Relaxed structures: Zr2NbN3

A uniaxial stress strained Zr2NbN3 along [001]. Positive strain is tensile. The atoms and the rest of the lattice relaxed, so that the only stress is the imposed one.

Zr2NbN3 (I4/mmm), unstable to distortion according to a learned potential, relaxed in PBE (Quantum ESPRESSO):
{"group": "I4/mmm", "cell": {"a": 3.204, "c": 13.659}, "sites": [["N", "2b", 0, 0, 0.5], ["N", "4e", 0, 0, 0.168], ["Nb", "2a", 0, 0, 0], ["Zr", "4e", 0, 0, 0.3386]]}

Zr2NbN3 (I4/mmm), +0.5% uniaxial strain along [001], relaxed in PBE (Quantum ESPRESSO):
{"group": "I4/mmm", "cell": {"a": 3.202, "c": 13.728}, "sites": [["N", "2b", 0, 0, 0.5], ["N", "4e", 0, 0, 0.1681], ["Nb", "2a", 0, 0, 0], ["Zr", "4e", 0, 0, 0.339]]}

Zr2NbN3 (I4/mmm), +1% uniaxial strain along [001], relaxed in PBE (Quantum ESPRESSO):
{"group": "I4/mmm", "cell": {"a": 3.199, "c": 13.796}, "sites": [["N", "2b", 0, 0, 0.5], ["N", "4e", 0, 0, 0.1681], ["Nb", "2a", 0, 0, 0], ["Zr", "4e", 0, 0, 0.3393]]}

Zr2NbN3 (I4/mmm), +1.5% uniaxial strain along [001], relaxed in PBE (Quantum ESPRESSO):
{"group": "I4/mmm", "cell": {"a": 3.197, "c": 13.865}, "sites": [["N", "2b", 0, 0, 0.5], ["N", "4e", 0, 0, 0.1682], ["Nb", "2a", 0, 0, 0], ["Zr", "4e", 0, 0, 0.3397]]}

Zr2NbN3 (I4/mmm), +1.5% uniaxial strain along [001], other dimensions held, relaxed in PBE (Quantum ESPRESSO):
{"group": "I4/mmm", "cell": {"a": 3.204, "c": 13.865}, "sites": [["N", "2b", 0, 0, 0.5], ["N", "4e", 0, 0, 0.1682], ["Nb", "2a", 0, 0, 0], ["Zr", "4e", 0, 0, 0.3397]]}
